Relaxed structures: SrAuAg

In SrAuAg, every Au atom was replaced by Cu, Zn or Pd. Each began in the structure of SrAuAg, and the atoms and the lattice relaxed within its symmetry.

SrAuAg (P-6m2), relaxed in PBEsol (our DFT code):
{"group": "P-6m2", "cell": {"a": 4.697, "c": 3.931}, "sites": [["Ag", "1d", "1/3", "2/3", 0.5], ["Au", "1f", "2/3", "1/3", 0.5], ["Sr", "1a", 0, 0, 0]]}

SrAuAg (P-6m2), relaxed in LDA (Quantum ESPRESSO):
{"group": "P-6m2", "cell": {"a": 4.643, "c": 3.813}, "sites": [["Ag", "1d", "1/3", "2/3", 0.5], ["Au", "1f", "2/3", "1/3", 0.5], ["Sr", "1a", 0, 0, 0]]}

SrAuAg (P-6m2), relaxed in optB88-vdW (CP2K):
{"group": "P-6m2", "cell": {"a": 4.785, "c": 3.987}, "sites": [["Ag", "1d", "1/3", "2/3", 0.5], ["Au", "1f", "2/3", "1/3", 0.5], ["Sr", "1a", 0, 0, 0]]}

SrCuAg (P-6m2), relaxed in LDA (Quantum ESPRESSO):
{"group": "P-6m2", "cell": {"a": 4.397, "c": 3.986}, "sites": [["Ag", "1d", "1/3", "2/3", 0.5], ["Cu", "1f", "2/3", "1/3", 0.5], ["Sr", "1a", 0, 0, 0]]}

SrCuAg (P-6m2), relaxed in optB88-vdW (CP2K):
{"group": "P-6m2", "cell": {"a": 4.575, "c": 4.109}, "sites": [["Ag", "1d", "1/3", "2/3", 0.5], ["Cu", "1f", "2/3", "1/3", 0.5], ["Sr", "1a", 0, 0, 0]]}

SrZnAg (P-6m2), relaxed in r2SCAN (our DFT code):
{"group": "P-6m2", "cell": {"a": 4.567, "c": 4.328}, "sites": [["Ag", "1d", "1/3", "2/3", 0.5], ["Sr", "1a", 0, 0, 0], ["Zn", "1f", "2/3", "1/3", 0.5]]}

SrZnAg (P-6m2), relaxed in PBEsol (our DFT code):
{"group": "P-6m2", "cell": {"a": 4.539, "c": 4.21}, "sites": [["Ag", "1d", "1/3", "2/3", 0.5], ["Sr", "1a", 0, 0, 0], ["Zn", "1f", "2/3", "1/3", 0.5]]}

SrZnAg (P-6m2), relaxed in LDA (Quantum ESPRESSO):
{"group": "P-6m2", "cell": {"a": 4.473, "c": 4.088}, "sites": [["Ag", "1d", "1/3", "2/3", 0.5], ["Sr", "1a", 0, 0, 0], ["Zn", "1f", "2/3", "1/3", 0.5]]}

SrZnAg (P-6m2), relaxed in optB88-vdW (CP2K):
{"group": "P-6m2", "cell": {"a": 4.658, "c": 4.214}, "sites": [["Ag", "1d", "1/3", "2/3", 0.5], ["Sr", "1a", 0, 0, 0], ["Zn", "1f", "2/3", "1/3", 0.5]]}

SrPdAg (P-6m2), unstable to distortion according to a learned potential, relaxed in r2SCAN (our DFT code):
{"group": "P-6m2", "cell": {"a": 4.611, "c": 4.053}, "sites": [["Ag", "1d", "1/3", "2/3", 0.5], ["Pd", "1f", "2/3", "1/3", 0.5], ["Sr", "1a", 0, 0, 0]]}

SrPdAg (P-6m2), unstable to distortion according to a learned potential, relaxed in PBEsol (our DFT code):
{"group": "P-6m2", "cell": {"a": 4.577, "c": 3.962}, "sites": [["Ag", "1d", "1/3", "2/3", 0.5], ["Pd", "1f", "2/3", "1/3", 0.5], ["Sr", "1a", 0, 0, 0]]}

SrPdAg (P-6m2), unstable to distortion according to a learned potential, relaxed in LDA (Quantum ESPRESSO):
{"group": "P-6m2", "cell": {"a": 4.521, "c": 3.857}, "sites": [["Ag", "1d", "1/3", "2/3", 0.5], ["Pd", "1f", "2/3", "1/3", 0.5], ["Sr", "1a", 0, 0, 0]]}

SrPdAg (P-6m2), unstable to distortion according to a learned potential, relaxed in optB88-vdW (CP2K):
{"group": "P-6m2", "cell": {"a": 4.665, "c": 4.014}, "sites": [["Ag", "1d", "1/3", "2/3", 0.5], ["Pd", "1f", "2/3", "1/3", 0.5], ["Sr", "1a", 0, 0, 0]]}

SrZnAg (P-6m2), held on the lattice of SrAuAg, relaxed in r2SCAN (our DFT code):
{"group": "P-6m2", "cell": {"a": 4.737, "c": 4.013}, "sites": [["Ag", "1d", "1/3", "2/3", 0.5], ["Sr", "1a", 0, 0, 0], ["Zn", "1f", "2/3", "1/3", 0.5]]}

SrZnAg (P-6m2), held on the lattice of SrAuAg, relaxed in PBEsol (our DFT code):
{"group": "P-6m2", "cell": {"a": 4.697, "c": 3.931}, "sites": [["Ag", "1d", "1/3", "2/3", 0.5], ["Sr", "1a", 0, 0, 0], ["Zn", "1f", "2/3", "1/3", 0.5]]}

SrZnAg (P-6m2), held on the lattice of SrAuAg, relaxed in LDA (Quantum ESPRESSO):
{"group": "P-6m2", "cell": {"a": 4.643, "c": 3.813}, "sites": [["Ag", "1d", "1/3", "2/3", 0.5], ["Sr", "1a", 0, 0, 0], ["Zn", "1f", "2/3", "1/3", 0.5]]}

SrZnAg (P-6m2), held on the lattice of SrAuAg, relaxed in optB88-vdW (CP2K):
{"group": "P-6m2", "cell": {"a": 4.785, "c": 3.987}, "sites": [["Ag", "1d", "1/3", "2/3", 0.5], ["Sr", "1a", 0, 0, 0], ["Zn", "1f", "2/3", "1/3", 0.5]]}
